Relaxed structures: Pd

One point defect at a time was put into pure Pd: N interstitial; B interstitial. The perfect cell has 36 atoms. Its lattice was held, and the atoms relaxed.

A neutral N interstitial in Pd (P63/mmc), 36-atom cell, relaxed in PBEsol (VASP):
{"group": "P-3m1", "cell": {"a": 8.158, "c": 9.117}, "sites": [["N", "1a", 0, 0, 0], ["Pd", "6i", 0.1106, 0.5553, 0.3755], ["Pd", "6i", 0.1111, 0.5556, 0.8757], ["Pd", "6i", 0.1117, 0.2233, 0.3778], ["Pd", "6i", 0.1145, 0.229, 0.8696], ["Pd", "6i", 0.2228, 0.4456, 0.6255], ["Pd", "6i", 0.2239, 0.4477, 0.1274]]}

A neutral B interstitial in Pd (P63/mmc), 36-atom cell, relaxed in PBEsol (VASP):
{"group": "P-3m1", "cell": {"a": 8.158, "c": 9.117}, "sites": [["B", "1a", 0, 0, 0], ["Pd", "6i", 0.1104, 0.5552, 0.3729], ["Pd", "6i", 0.1112, 0.5556, 0.8744], ["Pd", "6i", 0.1115, 0.223, 0.3769], ["Pd", "6i", 0.1154, 0.2308, 0.8677], ["Pd", "6i", 0.2231, 0.4463, 0.1244], ["Pd", "6i", 0.2234, 0.4468, 0.6211]]}
